Relaxed structures: Ag2NiGaF8

Films of Ag2NiGaF8 with (010) faces were cut to different thicknesses. Each has the bulk's composition, and bare surfaces. Indices refer to the conventional cell of the ordered crystal (Cmmm). The in-plane lattice was held at the bulk's, and all atoms relaxed.

Ag2NiGaF8 (Cmmm), spin-polarized, relaxed in PBEsol:
{"group": "Cmmm", "cell": {"a": 7.171, "b": 7.42, "c": 6.05}, "sites": [["Ag", "4k", 0, 0, 0.2418], ["F", "4g", 0.2442, 0, 0], ["F", "4h", 0.2397, 0, 0.5], ["F", "8n", 0, 0.3313, 0.2543], ["Ga", "2c", 0, 0.5, 0.5], ["Ni", "2b", 0, 0.5, 0]]}

The (010) surface of Ag2NiGaF8 (Cmmm), 3.7 Å film, spin-polarized, relaxed in r2SCAN:
12
Lattice="7.1182 0 0 0 6.1079 0 0 0 15.5359" pbc="T T F"
F 0 1.602 6.552
F 0 4.506 6.552
Ni 0 0 7.768
F 1.914 0 7.768
F 5.204 0 7.768
Ag 3.559 1.48 7.768
Ga 0 3.054 7.768
F 1.966 3.054 7.768
F 5.152 3.054 7.768
Ag 3.559 4.628 7.768
F 0 1.602 8.984
F 0 4.506 8.984

The (010) surface of Ag2NiGaF8 (Cmmm), 3.7 Å film, spin-polarized, relaxed in PBEsol:
12
Lattice="7.172 0 0 0 6.05 0 0 0 15.5359" pbc="T T F"
F 0 1.555 6.548
F 0 4.495 6.548
Ni 0 0 7.768
F 1.881 0 7.768
F 5.291 0 7.768
Ag 3.586 1.455 7.768
Ga 0 3.025 7.768
F 1.956 3.025 7.768
F 5.216 3.025 7.768
Ag 3.586 4.595 7.768
F 0 1.555 8.988
F 0 4.495 8.988

The (010) surface of Ag2NiGaF8 (Cmmm), 7.4 Å film, spin-polarized, relaxed in r2SCAN:
24
Lattice="7.1182 0 0 0 6.1079 0 0 0 19.2291" pbc="T T F"
F 0 1.585 6.462
F 0 4.523 6.462
Ga 0 3.054 7.63
Ni 0 0 7.661
F 1.905 0 7.704
F 5.213 0 7.704
F 1.918 3.054 7.69
F 5.2 3.054 7.69
Ag 3.559 1.488 7.864
Ag 3.559 4.62 7.864
F 0 1.61 8.927
F 0 4.498 8.927
F 3.559 1.61 10.302
F 3.559 4.498 10.302
Ag 0 1.488 11.365
Ag 0 4.62 11.365
F 1.654 0 11.525
F 5.464 0 11.525
F 1.641 3.054 11.539
F 5.478 3.054 11.539
Ni 3.559 0 11.568
Ga 3.559 3.054 11.599
F 3.559 1.585 12.767
F 3.559 4.523 12.767

The (010) surface of Ag2NiGaF8 (Cmmm), 7.4 Å film, spin-polarized, relaxed in PBEsol (doubtful):
24
Lattice="7.172 0 0 0 6.05 0 0 0 19.2291" pbc="T T F"
F 0 1.54 6.441
F 0 4.51 6.441
Ni 0 0 7.65
Ga 0 3.025 7.617
F 1.862 0 7.69
F 5.31 0 7.69
F 1.913 3.025 7.669
F 5.259 3.025 7.669
Ag 3.586 1.461 7.869
Ag 3.586 4.589 7.869
F 0 1.561 8.916
F 0 4.489 8.916
F 3.586 1.561 10.313
F 3.586 4.489 10.313
Ag 0 1.461 11.36
Ag 0 4.589 11.36
F 1.724 0 11.539
F 5.448 0 11.539
Ni 3.586 0 11.579
F 1.673 3.025 11.56
Ga 3.586 3.025 11.612
F 5.499 3.025 11.56
F 3.586 1.54 12.788
F 3.586 4.51 12.788

The (010) surface of Ag2NiGaF8 (Cmmm), 11.1 Å film, spin-polarized, relaxed in r2SCAN:
36
Lattice="7.1182 0 0 0 6.1079 0 0 0 22.9222" pbc="T T F"
F 0 1.587 6.497
F 0 4.521 6.497
Ni 0 0 7.695
F 1.904 0 7.707
F 5.214 0 7.707
Ga 0 3.054 7.673
F 1.922 3.054 7.695
F 5.196 3.054 7.695
Ag 3.559 1.486 7.772
Ag 3.559 4.622 7.772
F 0 1.612 8.963
F 0 4.496 8.963
F 3.559 1.594 10.22
F 3.559 4.513 10.22
F 1.666 0 11.461
Ni 3.559 0 11.461
F 5.452 0 11.461
Ag 0 1.493 11.461
F 1.678 3.054 11.461
Ga 3.559 3.054 11.461
F 5.44 3.054 11.461
Ag 0 4.615 11.461
F 3.559 1.594 12.703
F 3.559 4.513 12.703
F 0 1.612 13.96
F 0 4.496 13.96
Ni 0 0 15.227
F 1.904 0 15.215
F 5.214 0 15.215
Ag 3.559 1.486 15.15
Ga 0 3.054 15.249
F 1.922 3.054 15.227
F 5.196 3.054 15.227
Ag 3.559 4.622 15.15
F 0 1.587 16.425
F 0 4.521 16.425

The (010) surface of Ag2NiGaF8 (Cmmm), 11.1 Å film, spin-polarized, relaxed in PBEsol (doubtful):
36
Lattice="7.172 0 0 0 6.05 0 0 0 22.9222" pbc="T T F"
F 0 1.542 6.488
F 0 4.508 6.488
Ni 0 0 7.697
F 1.86 0 7.7
F 5.312 0 7.7
Ga 0 3.025 7.673
F 1.913 3.025 7.685
F 5.259 3.025 7.685
Ag 3.586 1.461 7.776
Ag 3.586 4.589 7.776
F 0 1.559 8.967
F 0 4.491 8.967
F 3.586 1.539 10.216
F 3.586 4.512 10.216
F 1.749 0 11.461
Ni 3.586 0 11.461
F 5.423 0 11.461
Ag 0 1.465 11.461
F 1.719 3.025 11.461
Ga 3.586 3.025 11.461
F 5.453 3.025 11.461
Ag 0 4.585 11.461
F 3.586 1.539 12.707
F 3.586 4.512 12.707
F 0 1.559 13.955
F 0 4.491 13.955
Ag 3.586 1.461 15.147
Ag 3.586 4.589 15.147
Ni 0 0 15.226
F 1.86 0 15.222
F 5.312 0 15.222
Ga 0 3.025 15.249
F 1.913 3.025 15.237
F 5.259 3.025 15.237
F 0 1.542 16.434
F 0 4.508 16.434
